Crystal record: Ta6CAsN4 (Pm)

This crystal was built from TaN (P-62m) by replacing 33.3% of the N by C in an ordered pattern, then replacing 50% of the C by As in an ordered pattern.

PBE: plane-wave DFT (VASP), gave the structure
PET-OMAD-S: machine-learned potential, relaxed for itself

Computing times, on virtual CPUs of a shared server
Method | k-points | One run
PBE (VASP) | 7×7×5 | 4.9 min on 2 CPUs
r2SCAN+rVV10 (VASP) | 7×7×5 | 4.8 min on 6 CPUs
PET-OMAD-S | n/a | under 1 s on 1 CPU
One run is the wall time to compute the 12-atom cell from scratch, at fixed geometry with those k-points, plus any analysis of its bands, orbitals and charges, which differs between methods.

The density of states is a broadened average over interpolated bands, and can be 20% or more from the value at the Fermi level itself. The formation energy's elemental references include diamond-cubic C.

Monoclinic, Pm (No. 6), with a = 5.448 Å, b = 6.011 Å, c = 5.465 Å, β = 119.5°
As 1a (0.997, 0, 0.642)
N 1b (0.998, 1/2, 0.601), 1a (0.598, 0, 0.001), 1a (0.401, 0, 0.402), 1b (0.383, 1/2, 0.373)
C 1b (0.617, 1/2, 0.987)
Ta 1a (0.001, 0, 0.080), 1b (0.007, 1/2, 0.989), 2c (0.639, 0.262, 0.300), 2c (0.360, 0.262, 0.663)

At 0 K, PET-OMAD-S finds no imaginary vibration in a supercell of 48 atoms.

Property | Method and value
Formation energy (eV/atom) | PBE gives −0.664, PET-OMAD-S gives −0.764
Volume per atom (Å³) | PBE gives 12.98, PET-OMAD-S gives 12.64
Bulk modulus (GPa) | PET-OMAD-S gives 260
Density of states within 0.4 eV of E_F (states/eV per atom) | PBE gives 0.21

It has no band gap in PBE, and the states at the Fermi level are mainly Ta d.